Relaxed structures: Cd2PCl

Films of Cd2PCl with (11-20) faces were cut to different thicknesses. Each has the bulk's composition, and bare surfaces. Indices refer to the conventional cell of the ordered crystal (R3m). The in-plane lattice was held at the bulk's, and all atoms relaxed.

Cd2PCl (R3m), relaxed in PBEsol (GPAW):
{"group": "R3m", "cell": {"a": 4.272, "c": 20.518}, "sites": [["Cd", "3a", 0, 0, 0.5228], ["Cd", "3a", 0, 0, 0.9853], ["Cl", "3a", 0, 0, 0.3754], ["P", "3a", 0, 0, 0.8665]]}

The (11-20) surface of Cd2PCl (R3m), 4.3 Å film, relaxed in PBEsol (GPAW):
8
Lattice="7.2698 0.0177 0 -2.5279 6.955 0 0 0 15.1515" pbc="T T F"
P 1.228 4.504 6.016
Cd -0.852 3.622 6.874
Cl 5.751 1.156 6.988
Cd 0.908 6.398 7.523
Cd 2.172 2.92 7.628
Cl 4.487 4.634 8.163
Cd 0.412 0.144 8.278
P 2.492 1.026 9.136

The (11-20) surface of Cd2PCl (R3m), 6.5 Å film, relaxed in PBEsol (GPAW):
12
Lattice="7.2698 0.0177 0 -2.5279 6.955 0 0 0 17.3031" pbc="T T F"
P 1.499 4.49 6.218
Cd -0.439 3.174 6.718
Cl 5.693 1.026 6.779
Cd 0.553 6.546 7.074
Cd 0 0.044 8.652
P 2.152 1.227 8.652
Cd 2.049 3.885 8.652
Cl 4.816 4.456 8.652
Cd 0.553 6.546 10.229
Cl 5.693 1.026 10.524
Cd -0.439 3.174 10.585
P 1.499 4.49 11.085

The (11-20) surface of Cd2PCl (R3m), 8.6 Å film, relaxed in PBEsol (GPAW):
16
Lattice="7.2698 0.0177 0 -2.5279 6.955 0 0 0 19.4546" pbc="T T F"
P 1.322 4.385 6.033
Cd -0.729 3.392 6.815
Cl 5.77 1.032 7.089
Cd 0.745 6.369 7.293
Cd 2.011 3.464 8.305
Cl 4.722 4.488 8.556
Cd 0.236 0.225 8.764
P 2.519 1.05 8.919
P 1.255 4.528 10.535
Cd -1.028 3.703 10.691
Cl 5.986 1.011 10.898
Cd 0.747 6.942 11.149
Cd 2.009 2.891 12.162
Cl 4.506 4.509 12.366
Cd -1.993 6.869 12.639
P 2.586 0.907 13.422
